Relaxed structures: LiLuPdGe

One point defect at a time was put into LiLuPdGe: Ge vacancy; Li-on-Ge antisite; Pd vacancy. The perfect cell has 32 atoms. Its lattice was held, and the atoms relaxed.

LiLuPdGe (F-43m), relaxed in r2SCAN (our DFT code):
{"group": "F-43m", "cell": {"a": 6.399}, "sites": [["Ge", "4c", 0.25, 0.25, 0.25], ["Li", "4a", 0, 0, 0], ["Lu", "4d", 0.25, 0.25, 0.75], ["Pd", "4b", 0, 0, 0.5]]}

LiLuPdGe (F-43m), relaxed in SOGGA (VASP):
{"group": "F-43m", "cell": {"a": 6.339}, "sites": [["Ge", "4c", 0.25, 0.25, 0.25], ["Li", "4a", 0, 0, 0], ["Lu", "4d", 0.25, 0.25, 0.75], ["Pd", "4b", 0, 0, 0.5]]}

A neutral Ge vacancy in LiLuPdGe (F-43m), 32-atom cell, relaxed in r2SCAN (our DFT code):
{"group": "F-43m", "cell": {"a": 12.798}, "sites": [["Ge", "4b", 0, 0, 0.5], ["Ge", "24g", 0.0012, 0.25, 0.25], ["Li", "16e", 0.124, 0.124, 0.124], ["Li", "16e", 0.1245, 0.1245, 0.6245], ["Lu", "4c", 0.25, 0.25, 0.25], ["Lu", "4d", 0.25, 0.25, 0.75], ["Lu", "24f", 0, 0, 0.2504], ["Pd", "16e", 0.1248, 0.1248, 0.3752], ["Pd", "16e", 0.1279, 0.1279, 0.8721]]}

A neutral Ge vacancy in LiLuPdGe (F-43m), 32-atom cell, relaxed in PBEsol (our DFT code):
{"group": "F-43m", "cell": {"a": 12.71}, "sites": [["Ge", "4b", 0, 0, 0.5], ["Ge", "24g", 0.0013, 0.25, 0.25], ["Li", "16e", 0.1241, 0.1241, 0.1241], ["Li", "16e", 0.1244, 0.1244, 0.6244], ["Lu", "4c", 0.25, 0.25, 0.25], ["Lu", "4d", 0.25, 0.25, 0.75], ["Lu", "24f", 0, 0, 0.2499], ["Pd", "16e", 0.1247, 0.1247, 0.3753], ["Pd", "16e", 0.1281, 0.1281, 0.8719]]}

A neutral Ge vacancy in LiLuPdGe (F-43m), 32-atom cell, relaxed in SOGGA (VASP):
{"group": "F-43m", "cell": {"a": 12.677}, "sites": [["Ge", "4b", 0, 0, 0.5], ["Ge", "24g", 0.0013, 0.25, 0.25], ["Li", "16e", 0.1242, 0.1242, 0.1242], ["Li", "16e", 0.1244, 0.1244, 0.6244], ["Lu", "4c", 0.25, 0.25, 0.25], ["Lu", "4d", 0.25, 0.25, 0.75], ["Lu", "24f", 0, 0, 0.2499], ["Pd", "16e", 0.1247, 0.1247, 0.3753], ["Pd", "16e", 0.1283, 0.1283, 0.8717]]}

A neutral Li-on-Ge antisite in LiLuPdGe (F-43m), 32-atom cell, relaxed in r2SCAN (our DFT code):
{"group": "F-43m", "cell": {"a": 12.798}, "sites": [["Ge", "4b", 0, 0, 0.5], ["Ge", "24g", 0.0003, 0.25, 0.75], ["Li", "4a", 0, 0, 0], ["Li", "16e", 0.1252, 0.1252, 0.6252], ["Li", "16e", 0.1263, 0.1263, 0.1263], ["Lu", "4c", 0.25, 0.25, 0.25], ["Lu", "4d", 0.25, 0.25, 0.75], ["Lu", "24f", 0, 0, 0.2512], ["Pd", "16e", 0.1257, 0.1257, 0.3743], ["Pd", "16e", 0.1263, 0.1263, 0.8737]]}

A neutral Li-on-Ge antisite in LiLuPdGe (F-43m), 32-atom cell, relaxed in PBEsol (our DFT code):
{"group": "F-43m", "cell": {"a": 12.71}, "sites": [["Ge", "4b", 0, 0, 0.5], ["Ge", "24g", 0, 0.25, 0.25], ["Li", "4a", 0, 0, 0], ["Li", "16e", 0.1251, 0.1251, 0.6251], ["Li", "16e", 0.1264, 0.1264, 0.1264], ["Lu", "4c", 0.25, 0.25, 0.25], ["Lu", "4d", 0.25, 0.25, 0.75], ["Lu", "24f", 0, 0, 0.2509], ["Pd", "16e", 0.1255, 0.1255, 0.3745], ["Pd", "16e", 0.1267, 0.1267, 0.8733]]}

A neutral Li-on-Ge antisite in LiLuPdGe (F-43m), 32-atom cell, relaxed in SOGGA (VASP):
{"group": "F-43m", "cell": {"a": 12.677}, "sites": [["Ge", "4b", 0, 0, 0.5], ["Ge", "24g", 0.0001, 0.25, 0.25], ["Li", "4a", 0, 0, 0], ["Li", "16e", 0.1251, 0.1251, 0.6251], ["Li", "16e", 0.1265, 0.1265, 0.1265], ["Lu", "4c", 0.25, 0.25, 0.25], ["Lu", "4d", 0.25, 0.25, 0.75], ["Lu", "24f", 0, 0, 0.2509], ["Pd", "16e", 0.1255, 0.1255, 0.3745], ["Pd", "16e", 0.1269, 0.1269, 0.8731]]}

A neutral Pd vacancy in LiLuPdGe (F-43m), 32-atom cell, relaxed in r2SCAN (our DFT code):
{"group": "F-43m", "cell": {"a": 12.798}, "sites": [["Ge", "16e", 0.1245, 0.1245, 0.3755], ["Ge", "16e", 0.126, 0.126, 0.874], ["Li", "4a", 0, 0, 0], ["Li", "4b", 0, 0, 0.5], ["Li", "24g", 0.0098, 0.25, 0.25], ["Lu", "16e", 0.1232, 0.1232, 0.1232], ["Lu", "16e", 0.1342, 0.1342, 0.6342], ["Pd", "4c", 0.25, 0.25, 0.25], ["Pd", "24f", 0, 0, 0.2547]]}

A neutral Pd vacancy in LiLuPdGe (F-43m), 32-atom cell, relaxed in PBEsol (our DFT code):
{"group": "F-43m", "cell": {"a": 12.71}, "sites": [["Ge", "16e", 0.1242, 0.1242, 0.3758], ["Ge", "16e", 0.1258, 0.1258, 0.8742], ["Li", "4a", 0, 0, 0], ["Li", "4b", 0, 0, 0.5], ["Li", "24g", 0.0098, 0.25, 0.25], ["Lu", "16e", 0.1233, 0.1233, 0.1233], ["Lu", "16e", 0.1346, 0.1346, 0.6346], ["Pd", "4c", 0.25, 0.25, 0.25], ["Pd", "24f", 0, 0, 0.2544]]}

A neutral Pd vacancy in LiLuPdGe (F-43m), 32-atom cell, relaxed in SOGGA (VASP):
{"group": "F-43m", "cell": {"a": 12.677}, "sites": [["Ge", "16e", 0.1241, 0.1241, 0.3759], ["Ge", "16e", 0.1253, 0.1253, 0.8747], ["Li", "4a", 0, 0, 0], ["Li", "4b", 0, 0, 0.5], ["Li", "24g", 0.0099, 0.25, 0.25], ["Lu", "16e", 0.1233, 0.1233, 0.1233], ["Lu", "16e", 0.1349, 0.1349, 0.6349], ["Pd", "4c", 0.25, 0.25, 0.25], ["Pd", "24f", 0, 0, 0.2545]]}
